Relaxed structures: ScInAl2N4

In ScInAl2N4, one Al atom in 8 (site 1 of 2) was replaced by Zn, Cd or Pb. All runs used one cell of 32 atoms, in which the atoms and the lattice relaxed.

ScInAl2N4 (Pmm2), relaxed in HSE06:
{"group": "Pmm2", "cell": {"a": 3.017, "b": 4.391, "c": 6.105}, "sites": [["Al", "1b", 0, 0.5, 0.4898], ["Al", "1c", 0.5, 0, 0.2572], ["In", "1c", 0.5, 0, 0.7461], ["N", "1a", 0, 0, 0.0296], ["N", "1a", 0, 0, 0.4739], ["N", "1d", 0.5, 0.5, 0.2653], ["N", "1d", 0.5, 0.5, 0.7279], ["Sc", "1b", 0, 0.5, 0.0104]]}

Zn substituting for Al (site 1 of 2) in ScInAl2N4 (Pmm2), 1 in 8, spin-polarized, relaxed in r2SCAN:
{"group": "Fmm2", "cell": {"a": 8.855, "b": 12.154, "c": 12.238}, "sites": [["Al", "4a", 0, 0, 0.7469], ["Al", "8c", 0, 0.2495, 0.7467], ["Al", "16e", 0.2466, 0.1249, 0.63], ["In", "4a", 0, 0, 0.0032], ["In", "4a", 0, 0, 0.5013], ["In", "8c", 0, 0.2494, 0.0013], ["N", "8b", 0.25, 0.25, 0.012], ["N", "8b", 0.25, 0.25, 0.2423], ["N", "8c", 0, 0.1259, 0.8611], ["N", "8c", 0, 0.126, 0.637], ["N", "8c", 0, 0.1293, 0.1362], ["N", "8c", 0, 0.1306, 0.3634], ["N", "8d", 0.235, 0, 0.7418], ["N", "8d", 0.2497, 0, 0.5113], ["Sc", "16e", 0.2495, 0.1245, 0.8685], ["Zn", "4a", 0, 0, 0.2487]]}

Zn substituting for Al (site 1 of 2) in ScInAl2N4 (Pmm2), 1 in 8, spin-polarized, relaxed in PBEsol:
{"group": "Fmm2", "cell": {"a": 8.826, "b": 12.149, "c": 12.214}, "sites": [["Al", "4a", 0, 0, 0.7472], ["Al", "8c", 0, 0.2493, 0.747], ["Al", "16e", 0.2473, 0.1249, 0.63], ["In", "4a", 0, 0, 0.0024], ["In", "4a", 0, 0, 0.5009], ["In", "8c", 0, 0.2495, 0.0009], ["N", "8b", 0.25, 0.25, 0.0117], ["N", "8b", 0.25, 0.25, 0.2431], ["N", "8c", 0, 0.1259, 0.8607], ["N", "8c", 0, 0.1259, 0.637], ["N", "8c", 0, 0.1291, 0.1361], ["N", "8c", 0, 0.1305, 0.363], ["N", "8d", 0.2356, 0, 0.7425], ["N", "8d", 0.2498, 0, 0.511], ["Sc", "16e", 0.2499, 0.1245, 0.8687], ["Zn", "4a", 0, 0, 0.249]]}

Cd substituting for Al (site 1 of 2) in ScInAl2N4 (Pmm2), 1 in 8, spin-polarized, relaxed in r2SCAN:
{"group": "Fmm2", "cell": {"a": 8.889, "b": 12.272, "c": 12.313}, "sites": [["Al", "4a", 0, 0, 0.7472], ["Al", "8c", 0, 0.248, 0.7466], ["Al", "16e", 0.243, 0.1262, 0.6292], ["Cd", "4a", 0, 0, 0.2499], ["In", "4a", 0, 0, 0.0024], ["In", "4a", 0, 0, 0.5028], ["In", "8c", 0, 0.2491, 0.0012], ["N", "8b", 0.25, 0.25, 0.0118], ["N", "8b", 0.25, 0.25, 0.2423], ["N", "8c", 0, 0.1253, 0.8612], ["N", "8c", 0, 0.1258, 0.6369], ["N", "8c", 0, 0.1343, 0.1323], ["N", "8c", 0, 0.1366, 0.3675], ["N", "8d", 0.2294, 0, 0.7417], ["N", "8d", 0.2493, 0, 0.5109], ["Sc", "16e", 0.2477, 0.1252, 0.8691]]}

Cd substituting for Al (site 1 of 2) in ScInAl2N4 (Pmm2), 1 in 8, spin-polarized, relaxed in PBEsol:
{"group": "Fmm2", "cell": {"a": 8.862, "b": 12.26, "c": 12.286}, "sites": [["Al", "4a", 0, 0, 0.7474], ["Al", "8c", 0, 0.2477, 0.7469], ["Al", "16e", 0.244, 0.1261, 0.6292], ["Cd", "4a", 0, 0, 0.2501], ["In", "4a", 0, 0, 0.0015], ["In", "4a", 0, 0, 0.5025], ["In", "8c", 0, 0.2492, 0.0009], ["N", "8b", 0.25, 0.25, 0.0115], ["N", "8b", 0.25, 0.25, 0.2431], ["N", "8c", 0, 0.1254, 0.8609], ["N", "8c", 0, 0.1256, 0.6368], ["N", "8c", 0, 0.1341, 0.1324], ["N", "8c", 0, 0.1364, 0.3672], ["N", "8d", 0.23, 0, 0.7424], ["N", "8d", 0.2495, 0, 0.5106], ["Sc", "16e", 0.2481, 0.1252, 0.8691]]}

Cd substituting for Al (site 1 of 2) in ScInAl2N4 (Pmm2), 1 in 8, spin-polarized, relaxed in HSE06:
{"group": "Fmm2", "cell": {"a": 8.878, "b": 12.23, "c": 12.273}, "sites": [["Al", "4a", 0, 0, 0.7472], ["Al", "8c", 0, 0.2482, 0.7467], ["Al", "16e", 0.2418, 0.1261, 0.6293], ["Cd", "4a", 0, 0, 0.2499], ["In", "4a", 0, 0, 0.0022], ["In", "4a", 0, 0, 0.5034], ["In", "8c", 0, 0.2492, 0.0012], ["N", "8b", 0.25, 0.25, 0.0113], ["N", "8b", 0.25, 0.25, 0.2425], ["N", "8c", 0, 0.1256, 0.8619], ["N", "8c", 0, 0.1263, 0.6365], ["N", "8c", 0, 0.1333, 0.1329], ["N", "8c", 0, 0.1357, 0.3669], ["N", "8d", 0.2279, 0, 0.7419], ["N", "8d", 0.249, 0, 0.5104], ["Sc", "16e", 0.2472, 0.1252, 0.869]]}

Pb substituting for Al (site 1 of 2) in ScInAl2N4 (Pmm2), 1 in 8, relaxed in r2SCAN:
{"group": "Fmm2", "cell": {"a": 8.943, "b": 12.363, "c": 12.412}, "sites": [["Al", "4a", 0, 0, 0.7473], ["Al", "8c", 0, 0.2466, 0.7464], ["Al", "16e", 0.2395, 0.1281, 0.6284], ["In", "4a", 0, 0, 0.5044], ["In", "4a", 0, 0, 0.9999], ["In", "8c", 0, 0.2493, 0.001], ["N", "8b", 0.25, 0.25, 0.0113], ["N", "8b", 0.25, 0.25, 0.2422], ["N", "8c", 0, 0.124, 0.86], ["N", "8c", 0, 0.1247, 0.6378], ["N", "8c", 0, 0.1364, 0.1298], ["N", "8c", 0, 0.1385, 0.3695], ["N", "8d", 0.2291, 0, 0.7418], ["N", "8d", 0.2491, 0, 0.5109], ["Pb", "4a", 0, 0, 0.2475], ["Sc", "16e", 0.2453, 0.1266, 0.8714]]}

Pb substituting for Al (site 1 of 2) in ScInAl2N4 (Pmm2), 1 in 8, relaxed in PBEsol:
{"group": "Fmm2", "cell": {"a": 8.924, "b": 12.353, "c": 12.386}, "sites": [["Al", "4a", 0, 0, 0.7474], ["Al", "8c", 0, 0.2466, 0.7468], ["Al", "16e", 0.2403, 0.128, 0.6283], ["In", "4a", 0, 0, 0.504], ["In", "4a", 0, 0, 0.9991], ["In", "8c", 0, 0.2495, 0.0005], ["N", "8b", 0.25, 0.25, 0.0109], ["N", "8b", 0.25, 0.25, 0.2431], ["N", "8c", 0, 0.1243, 0.8596], ["N", "8c", 0, 0.1246, 0.6379], ["N", "8c", 0, 0.1366, 0.1298], ["N", "8c", 0, 0.1381, 0.3689], ["N", "8d", 0.2295, 0, 0.743], ["N", "8d", 0.2495, 0, 0.5109], ["Pb", "4a", 0, 0, 0.2475], ["Sc", "16e", 0.2452, 0.1266, 0.8715]]}
